Relaxed structures: WO3

The amount of Hf in WO3 was varied, by putting it in place of one W atom in cells of 32 and 16 atoms. In each cell the atoms and the lattice relaxed.

Hf substituting for W in WO3 (P4/nmm), 12.5% Hf, relaxed in r2SCAN:
{"group": "I4mm", "cell": {"a": 10.765, "c": 7.88}, "sites": [["Hf", "2a", 0, 0, 0.7835], ["O", "2a", 0, 0, 0.0342], ["O", "2a", 0, 0, 0.5087], ["O", "4b", 0, 0.5, 0.4966], ["O", "8c", 0.1255, 0.1255, 0.265], ["O", "8c", 0.1328, 0.1328, 0.7583], ["O", "8c", 0.2486, 0.2486, 0.0002], ["O", "16e", 0.1224, 0.3742, 0.2473], ["W", "2a", 0, 0, 0.2805], ["W", "4b", 0, 0.5, 0.2183], ["W", "8c", 0.2496, 0.2496, 0.2226]]}

Hf substituting for W in WO3 (P4/nmm), 12.5% Hf, relaxed in PBEsol:
{"group": "I4mm", "cell": {"a": 10.784, "c": 7.834}, "sites": [["Hf", "2a", 0, 0, 0.2796], ["O", "2a", 0, 0, 0.0084], ["O", "2a", 0, 0, 0.5327], ["O", "4b", 0, 0.5, 0.4959], ["O", "8c", 0.1254, 0.1254, 0.7641], ["O", "8c", 0.1327, 0.1327, 0.2592], ["O", "8c", 0.249, 0.249, 0.4994], ["O", "16e", 0.1225, 0.3742, 0.7471], ["W", "2a", 0, 0, 0.777], ["W", "4b", 0, 0.5, 0.2211], ["W", "8c", 0.2495, 0.2495, 0.7253]]}

Hf substituting for W in WO3 (P4/nmm), 25% Hf, spin-polarized, relaxed in r2SCAN (doubtful):
{"group": "I4mm", "cell": {"a": 7.666, "c": 7.975}, "sites": [["Hf", "2a", 0, 0, 0.2573], ["O", "2a", 0, 0, 0.518], ["O", "2a", 0, 0, 0.9936], ["O", "4b", 0, 0.5, 0.4979], ["O", "8d", 0, 0.2475, 0.7437], ["O", "8d", 0, 0.2643, 0.2642], ["W", "2a", 0, 0, 0.7686], ["W", "4b", 0, 0.5, 0.2175]]}
